Relaxed structures: SnS2

The crystal structure of SnS2 was changed from I4/m to P42/mnm, Imma or trigonal prismatic (2H). The composition was held, and the atoms and the lattice relaxed within each structure's symmetry.

SnS2 (I4/m), unstable to distortion according to a learned potential, relaxed in PBE+D3(BJ) (VASP):
{"group": "I4/m", "cell": {"a": 13.059, "c": 3.737}, "sites": [["S", "8h", 0.0427, 0.6653, 0.5], ["S", "8h", 0.1448, 0.1927, 0], ["Sn", "8h", 0.1576, 0.3285, 0.5]]}

SnS2 (P42/mnm), unstable to distortion according to a learned potential, relaxed in PBE+D3(BJ) (VASP):
{"group": "P4_2/mnm", "cell": {"a": 6.071, "c": 3.801}, "sites": [["S", "4f", 0.1936, 0.8064, 0.5], ["Sn", "2a", 0, 0, 0]]}

SnS2 (Imma), unstable to distortion according to a learned potential, relaxed in PBE+D3(BJ) (VASP):
{"group": "Imma", "cell": {"a": 7.602, "b": 8.515, "c": 8.608}, "sites": [["S", "8h", 0, 0.0563, 0.2837], ["S", "8i", 0.2419, 0.25, 0.9435], ["Sn", "4c", 0.25, 0.25, 0.25], ["Sn", "4e", 0, 0.25, 0.7449]]}
